Crystal record: SbNbAs2I2 (Imm2)

The starting structure is that of TiS2 (Fd-3m), with S replaced by equal parts of As and I and Ti replaced by equal parts of Sb and Nb in one ordered arrangement.

How was it computed?
PBEsol: plane-wave DFT (VASP), gave the structure
PET-OMAD-S: machine-learned potential, relaxed for itself
r2SCAN: meta-GGA DFT (VASP), at the PBEsol geometry

Computing times, on virtual CPUs of a shared server
Method | k-points | One run
PBEsol (VASP) | 5×5×5 | 2.8 min on 4 CPUs
r2SCAN (VASP) | 5×5×5 | 9 min on 4 CPUs
PET-OMAD-S | n/a | under 1 s on 1 CPU
One run is the wall time to compute the 12-atom cell from scratch, at fixed geometry with those k-points, plus any analysis of its bands, orbitals and charges, which differs between methods.

The density of states is a broadened average over interpolated bands, and can be 20% or more from the value at the Fermi level itself. The formation energy's elemental references include the I2 molecule. A review of the runs doubts the density of states, as the average over energy may be far from the value at the Fermi level itself, and can even change the other way.

What does the calculation predict?
Property | Method and value
Formation energy (eV/atom) | PBEsol gives −0.197, PET-OMAD-S gives −0.180
Volume per atom (Å³) | PBEsol gives 30.03, PET-OMAD-S gives 30.01
Bulk modulus (GPa) | PET-OMAD-S gives 16
Density of states within 0.4 eV of E_F (states/eV per atom) | PBEsol gives 0.35, r2SCAN gives 0.30

It has no band gap in PBEsol.

What is known of its stability?
At 0 K, PET-OMAD-S finds no imaginary vibration at the zone centre.

Where are the atoms?
The crystal is orthorhombic (Imm2). Its primitive cell in fractional coordinates:
a, b, c = 7.966, 7.966, 7.966 Å; α, β, γ = 115.54°, 122.7°, 91.64°
As 0.1218 0.8409 0.7191
As 0.1177 0.3874 0.7303
As 0.6571 0.3874 0.2697
As 0.1218 0.4027 0.2809
Nb 0.3365 0.6177 0.7188
Nb 0.8989 0.6177 0.2812
Sb 0.36 0.1588 0.7988
Sb 0.36 0.5612 0.2012
I 0.6384 0.8781 0.2397
I 0.6384 0.3987 0.7603
I 0.6385 0.8747 0.7638
I 0.1108 0.8747 0.2362